Relaxed structures: HfSnS4

In strained HfSnS4, one Hf atom in 4 was replaced by Sc, Nb or La. All runs used one cell of 24 atoms, in which the atoms and the lattice normal to the strained plane relaxed.

HfSnS4 (P2/m), under +1.5% of biaxial strain in the (100) plane ({0001} on the underlying hexagonal axes), relaxed in PBE+D3(BJ) (GPAW):
{"group": "P2/m", "cell": {"a": 5.723, "b": 3.679, "c": 6.453, "beta": 91.64}, "sites": [["Hf", "1a", 0, 0, 0], ["S", "2m", 0.2522, 0, 0.6715], ["S", "2n", 0.253, 0.5, 0.1644], ["Sn", "1f", 0, 0.5, 0.5]]}

HfSnS4 (P2/m), under +1.5% of biaxial strain in the (100) plane ({0001} on the underlying hexagonal axes), relaxed in optB88-vdW (CP2K):
{"group": "P2/m", "cell": {"a": 5.799, "b": 3.679, "c": 6.453, "beta": 91.8}, "sites": [["Hf", "1a", 0, 0, 0], ["S", "2m", 0.2534, 0, 0.6759], ["S", "2n", 0.2527, 0.5, 0.1592], ["Sn", "1f", 0, 0.5, 0.5]]}

Sc substituting for Hf in HfSnS4 (P2/m), under +1.5% of biaxial strain in the (100) plane ({0001} on the underlying hexagonal axes), 1 in 4, relaxed in PBE+D3(BJ) (GPAW):
{"group": "C2/m", "cell": {"a": 11.194, "b": 14.715, "c": 8.308, "beta": 129.14}, "sites": [["Hf", "2b", 0, 0.5, 0], ["Hf", "4g", 0, 0.2497, 0], ["S", "4i", 0.2087, 0.5, 0.6726], ["S", "4i", 0.21, 0, 0.6799], ["S", "8j", 0.0434, 0.3755, 0.8298], ["S", "8j", 0.0434, 0.1269, 0.8289], ["S", "8j", 0.2099, 0.2496, 0.677], ["Sc", "2a", 0, 0, 0], ["Sn", "8j", 0.2457, 0.1243, 0.4957]]}

Sc substituting for Hf in HfSnS4 (P2/m), under +1.5% of biaxial strain in the (100) plane ({0001} on the underlying hexagonal axes), 1 in 4, relaxed in optB88-vdW (CP2K):
{"group": "C2/m", "cell": {"a": 11.41, "b": 14.715, "c": 8.371, "beta": 129.67}, "sites": [["Hf", "2b", 0, 0.5, 0], ["Hf", "4g", 0, 0.2506, 0], ["S", "4i", 0.2106, 0.5, 0.6755], ["S", "4i", 0.2115, 0, 0.6834], ["S", "8j", 0.0451, 0.3757, 0.8354], ["S", "8j", 0.0462, 0.1276, 0.835], ["S", "8j", 0.2117, 0.25, 0.6806], ["Sc", "2a", 0, 0, 0], ["Sn", "8j", 0.243, 0.1244, 0.4934]]}

Nb substituting for Hf in HfSnS4 (P2/m), under +1.5% of biaxial strain in the (100) plane ({0001} on the underlying hexagonal axes), 1 in 4, relaxed in PBE+D3(BJ) (GPAW):
{"group": "C2/m", "cell": {"a": 11.388, "b": 14.715, "c": 8.532, "beta": 130.86}, "sites": [["Hf", "2b", 0, 0.5, 0], ["Hf", "4g", 0, 0.2482, 0], ["Nb", "2a", 0, 0, 0], ["S", "4i", 0.2098, 0, 0.6723], ["S", "4i", 0.2187, 0.5, 0.6849], ["S", "8j", 0.0441, 0.1204, 0.8395], ["S", "8j", 0.0469, 0.3742, 0.8386], ["S", "8j", 0.2104, 0.2498, 0.6746], ["Sn", "8j", 0.2459, 0.3747, 0.4958]]}

Nb substituting for Hf in HfSnS4 (P2/m), under +1.5% of biaxial strain in the (100) plane ({0001} on the underlying hexagonal axes), 1 in 4, relaxed in optB88-vdW (CP2K):
{"group": "C2/m", "cell": {"a": 11.588, "b": 14.715, "c": 8.601, "beta": 131.39}, "sites": [["Hf", "2b", 0, 0.5, 0], ["Hf", "4g", 0, 0.2478, 0], ["Nb", "2a", 0, 0, 0], ["S", "4i", 0.2119, 0, 0.677], ["S", "4i", 0.2185, 0.5, 0.6868], ["S", "8j", 0.0461, 0.1209, 0.8439], ["S", "8j", 0.0496, 0.3741, 0.8448], ["S", "8j", 0.2122, 0.2497, 0.679], ["Sn", "8j", 0.2441, 0.3747, 0.4938]]}

La substituting for Hf in HfSnS4 (P2/m), under +1.5% of biaxial strain in the (100) plane ({0001} on the underlying hexagonal axes), 1 in 4, relaxed in PBE+D3(BJ) (GPAW):
{"group": "C2/m", "cell": {"a": 11.381, "b": 14.715, "c": 8.32, "beta": 129.27}, "sites": [["Hf", "2b", 0, 0.5, 0], ["Hf", "4g", 0, 0.2569, 0], ["La", "2a", 0, 0, 0], ["S", "4i", 0.1893, 0.5, 0.6381], ["S", "4i", 0.2125, 0, 0.6874], ["S", "8j", 0.0364, 0.1417, 0.8082], ["S", "8j", 0.0471, 0.3779, 0.8334], ["S", "8j", 0.2131, 0.253, 0.6816], ["Sn", "8j", 0.2475, 0.1255, 0.5054]]}

La substituting for Hf in HfSnS4 (P2/m), under +1.5% of biaxial strain in the (100) plane ({0001} on the underlying hexagonal axes), 1 in 4, relaxed in optB88-vdW (CP2K):
{"group": "C2/m", "cell": {"a": 11.654, "b": 14.715, "c": 8.406, "beta": 129.98}, "sites": [["Hf", "2b", 0, 0.5, 0], ["Hf", "4g", 0, 0.2583, 0], ["La", "2a", 0, 0, 0], ["S", "4i", 0.1901, 0.5, 0.6381], ["S", "4i", 0.2144, 0, 0.6908], ["S", "8j", 0.04, 0.1426, 0.8143], ["S", "8j", 0.0488, 0.3783, 0.8404], ["S", "8j", 0.2161, 0.2539, 0.6854], ["Sn", "8j", 0.2425, 0.1255, 0.5015]]}
